Relaxed structures: Ba2HfZrO6

One point defect at a time was put into Ba2HfZrO6: Zr vacancy; Hf-on-Zr antisite. The perfect cell has 40 atoms. Its lattice was held, and the atoms relaxed.

A neutral Hf-on-Zr antisite in Ba2HfZrO6 (P4/mmm), 40-atom cell, relaxed in PBEsol (VASP):
{"group": "I4/mmm", "cell": {"a": 8.344, "c": 16.693}, "sites": [["Ba", "16m", 0.2498, 0.2498, 0.1254], ["Hf", "2a", 0, 0, 0], ["Hf", "4d", 0, 0.5, 0.25], ["Hf", "4e", 0, 0, 0.2496], ["O", "4e", 0, 0, 0.1249], ["O", "4e", 0, 0, 0.3739], ["O", "8g", 0, 0.5, 0.1258], ["O", "8i", 0, 0.2486, 0], ["O", "8j", 0, 0.2501, 0.5], ["O", "16n", 0, 0.25, 0.2497], ["Zr", "2b", 0, 0, 0.5], ["Zr", "4c", 0, 0.5, 0]]}
